Magnetic moments of FeCoCr4O8 (Imm2)

The starting structure is that of CoZnCr4O8 (R3m), with Zn replaced by Fe.

VASP relaxed the atoms and the lattice in PBE+U, with PBE PAW potentials (O, Cr_pv, Fe_pv, Co), a 520 eV cutoff, Gaussian smearing of 0.05 eV, U = 3.7 eV on Cr d, U = 5.3 eV on Fe d, U = 3.32 eV on Co d and 5×5×5 k-points along the computed cell's own vectors. r2SCAN was run once at that geometry, with no U, from the same starting spins. Its potential for Cr has the 3p shell in the core. The spins are collinear and spin–orbit coupling is left out, so no moment has an orbital part. An atom's moment is the part within a sphere round it, so the atoms' moments needn't add up to the cell's. In a test, such moments on V to Ni lay typically 0.2 to 0.4 μB from measured ordered moments. In a test, a search of spin orders like the one below ended with antiparallel spins for three in four known antiferromagnets, and with parallel ones for seven in eight ferromagnets.

Computing times, on virtual CPUs of a shared Intel Xeon server
Method | k-points | Work | Runs | Total CPU time
PBE+U (VASP) | 5×5×5 | 1 cell of 28 atoms, relaxed | 6 | 23 h
r2SCAN (VASP) | 5×5×5 | 1 cell of 28 atoms, fixed geometry | 1 | 4.7 h
A total includes any relaxation, mostly from another method's geometry, and further runs for band edges, spin states, other properties or references, whose cells and meshes can differ.

The relaxed crystal lies within 0.1 Å of the higher symmetry I-4m2. In a test of crystals so near a higher symmetry, about one in twenty had stopped over 1 meV per atom short of its minimum. The PBE+U formation energy is against the pure elements, each relaxed by the same method but with no U on Cr, Fe or Co. It includes the fitted corrections of Wang et al. (2021) that the Materials Project uses: −0.687 eV for each O, −1.999 eV for each Cr, −2.256 eV for each Fe and −1.638 eV for each Co. In a test on known compounds, such values lay typically 0.05 eV per atom from measured enthalpies, and over 0.18 in one case of ten. It doesn't show whether the crystal is stable against other compounds.

The crystal is orthorhombic, Imm2 (No. 44), with a = 6.052 Å, b = 6.055 Å, c = 8.391 Å. These and the sites are of the conventional cell, and the computed one has 28 atoms.

Element | Site | Position | Spin moment in PBE+U (μB) | Spin moment in r2SCAN (μB)
O | 4d | 0, 0.2789, 0.1338 | 0.02 | 0.05
O | 4c | 0.2782, 0, 0.8656 | 0.01 | 0.04
O | 4d | 0, 0.2256, 0.6162 | −0.02 | −0.04
O | 4c | 0.2253, 0, 0.3834 | −0.04 | −0.05
Cr | 4c | 0.2501, 0, 0.6252 | −2.93 | −2.88
Cr | 4d | 0, 1/4, 0.3749 | 2.94 | 2.86
Fe | 2a | 0, 0, 0.0015 | 3.72 | 3.60
Co | 2b | 1/2, 0, 0.2506 | −2.70 | −2.63

Net spin moment of the 28-atom cell: PBE+U gives 2.00 μB, r2SCAN gives 2.03 μB
Formation energy: PBE+U gives −2.152 eV/atom
Volume: PBE+U gives 10.98 Å³ per atom

In PBE+U the state given has antiparallel spins that don't cancel, and a gap at the computed k-points. Its spins started with sizes of 4 μB on Cr, 5 μB on Fe and 4 μB on Co. The crystal was first relaxed from a start with parallel spins, and two other patterns of signs were then tried at that geometry. The lower lay 185 meV per atom of Co, Cr or Fe below the first state, so it was relaxed in its turn and is the one given. The first had parallel spins, with a net moment of 38.00 μB for this cell. An order that wasn't tried may lie lower. The relaxation kept the symmetry of the atoms and their starting spins. Any distortions of under 0.02 Å were then averaged out. The crystal started in the space group R3m and ended in Imm2. That change may belong to this one state at 0 K, and need not be seen in a sample.